Orthorhombic TiCrSi2 from first principles

The starting structure is that of TiSi (Pmm2), with 1/2 of the Ti replaced by Cr in one ordered arrangement.

We optimised the atoms and lattice with plane-wave PBEsol in GPAW, keeping the symmetry. For comparison we relaxed it with the machine-learned potential MACE-MPA-0.

Computing times, on virtual CPUs of a shared server
Method | k-points | One run
PBEsol (GPAW) | 14×14×14 | 2.7 min on 4 CPUs
MACE-MPA-0 | n/a | under 1 s on 1 CPU
One run is the wall time to compute the 4-atom cell from scratch, at fixed geometry with those k-points, plus any analysis of its bands, orbitals and charges, which differs between methods.

The density of states is a broadened average over interpolated bands, and can be 20% or more from the value at the Fermi level itself. The properties listed below are for a state with no moment on Cr. The Fermi velocity is from interpolated bands, which at times puts it 10 to 20% too low.

The crystal is orthorhombic (Imm2). Its primitive cell in POSCAR format:
TiCrSi2
1.0
-2.9552 0 0
0 0 -4.59
1.4776 -3.8846 -2.295
Si Ti Cr
2 1 1
Direct
0.2621 0.121 0.5242
0.7379 0.6453 0.4758
0.5 0.5065 0
0 0.0242 0

Property | Method and value
Formation energy (eV/atom) | PBEsol gives −0.377, MACE-MPA-0 gives −0.297
Volume per atom (Å³) | PBEsol gives 13.17, MACE-MPA-0 gives 13.10
Bulk modulus (GPa) | PBEsol gives 172
Density of states at E_F (states/eV per atom) | PBEsol gives 0.53
Shear modulus (GPa) | PBEsol gives 83
Debye temperature from elasticity (K) | PBEsol gives 580
Highest phonon at Γ (cm⁻¹) | PBEsol gives 473, MACE-MPA-0 gives 337
Mean Fermi velocity (10⁵ m/s) | PBEsol gives 3.3

It has no band gap in PBEsol, and the states at the Fermi level are mainly Cr d and Ti d.

At 0 K, PBEsol finds no imaginary vibration at the zone centre, though MACE-MPA-0 finds it unstable, with imaginary vibration at the zone centre (down to 48i cm⁻¹).